Relaxed structures: HfTiO4

One point defect at a time was put into HfTiO4: Hf vacancy; O interstitial. The perfect cell has 24 atoms. Its lattice was held, and the atoms relaxed.

A neutral Hf vacancy in HfTiO4 (P21), 24-atom cell, spin-polarized, relaxed in PBEsol (Quantum ESPRESSO):
23
Lattice="4.0976 0 5.0452 -4.9451 5.0335 -0.003 -4.9451 -5.0335 -0.003" pbc="T T T"
Hf -6.341 -2.322 0.183
O -4.534 -3.18 0.409
O -4.489 1.773 0.53
O -2.985 3.693 1.153
O -2.935 -1.214 1.342
O -2.333 1.175 1.345
O -7.498 1.015 1.49
O -5.601 -1.691 2.139
Ti -3.829 -2.762 2.264
Ti -3.933 2.232 2.315
O -0.556 -1.584 2.381
Ti -6.771 -0.334 2.728
Ti -1.917 -0.184 2.72
O -5.231 0.914 2.827
O -0.197 0.83 2.865
O 1.509 -1.291 3.529
O -3.376 -1.357 3.662
O -2.951 1.197 3.671
O -2.89 -3.732 3.837
O -1.253 4.431 4.53
O -1.238 -0.62 4.647
Hf 0.66 0.081 4.847
Hf -4.34 0.214 4.838

A neutral O interstitial in HfTiO4 (P21), 24-atom cell, relaxed in PBEsol (Quantum ESPRESSO):
25
Lattice="4.0976 0 5.0452 -4.9451 5.0335 -0.003 -4.9451 -5.0335 -0.003" pbc="T T T"
Hf -6.379 -2.287 0.169
Hf -6.33 2.737 0.194
O -4.547 -3.14 0.423
O -4.818 1.356 0.826
O -2.874 -1.185 1.169
O -2.896 3.841 1.225
O -7.369 1.222 1.383
O -2.431 1.241 1.368
O -0.594 -1.686 2.06
O -5.579 -1.606 2.11
Ti -3.977 -2.748 2.278
Ti -3.878 2.21 2.411
Ti -1.732 -0.296 2.637
Ti -6.731 -0.208 2.699
O -0.109 0.769 2.702
O -5.119 0.9 2.977
O -3.362 -1.293 3.598
O 1.598 -1.346 3.619
O -2.826 -3.716 3.75
O -2.825 1.284 3.83
O -1.144 -0.753 4.435
O -1.295 4.464 4.593
Hf 0.639 0.184 4.707
Hf -4.379 0.216 4.85
O -0.19 2.189 4.763
